Pt10LiPdAg4 (Cmmm)

Pt10LiPdAg4 was modelled from Pt5PdAg2 (I4/mmm) by replacing 50% of the Pd by Li in an ordered pattern.

The geometry is from r2SCAN (VASP, 520 eV cutoff) under symmetry constraints. Values from PBEsol (Quantum ESPRESSO) and the machine-learned potential PET-OMat-S follow a separate relaxation.

Computing times, on virtual CPUs of a shared Intel Xeon server
Method | k-points | One run
r2SCAN (VASP) | 6×6×6 | not given
r2SCAN (GPAW) | 6×6×6 | 30 min on 8 CPUs
PBEsol (Quantum ESPRESSO) | 6×6×6 | not given
OFR2 (VASP) | 6×6×6 | not given
PET-OMat-S | n/a | under 1 s on 1 CPU
One run is the wall time to compute the 16-atom cell from scratch, at fixed geometry with those k-points, plus any analysis of its bands, orbitals and charges, which differs between methods.

The density of states is a broadened average over interpolated bands, and can be 20% or more from the value at the Fermi level itself.

The crystal is orthorhombic (Cmmm). Its primitive cell in POSCAR format:
Pt10LiPdAg4
1.0
-3.9056 3.9056 0
-3.9048 -3.9048 0
1.9524 1.9524 8.1287
Li Pd Ag Pt
1 1 4 10
Direct
0 0 0
0.5 0.5 0
0 0.2502 0.5005
0.5 0.7507 0.5014
0.5 0.2493 0.4986
0 0.7498 0.4995
0 0.5 0
0.5 0 0
0.7525 0.3659 0.2366
0.2475 0.8707 0.2366
0.7525 0.1293 0.7634
0.2475 0.6341 0.7634
0.7525 0.8707 0.2366
0.2475 0.3659 0.2366
0.7525 0.6341 0.7634
0.2475 0.1293 0.7634

Formation energy (eV/atom): r2SCAN gives −0.118, PBEsol gives −0.078, PET-OMat-S gives −0.100
Volume per atom (Å³): r2SCAN gives 15.50, PBEsol gives 15.10, PET-OMat-S gives 15.81
Bulk modulus (GPa): PET-OMat-S gives 172
Density of states within 0.4 eV of E_F (states/eV per atom): r2SCAN gives 0.79, PBEsol gives 0.85

It has no band gap in r2SCAN, and the states at the Fermi level are mainly Pt d.

At 0 K, PET-OMat-S finds no imaginary vibration in a supercell of 64 atoms. Its r2SCAN energy of mixing from Pt5PdAg2 and Pt5LiAg2 in the I4/mmm structure is −5 meV/atom.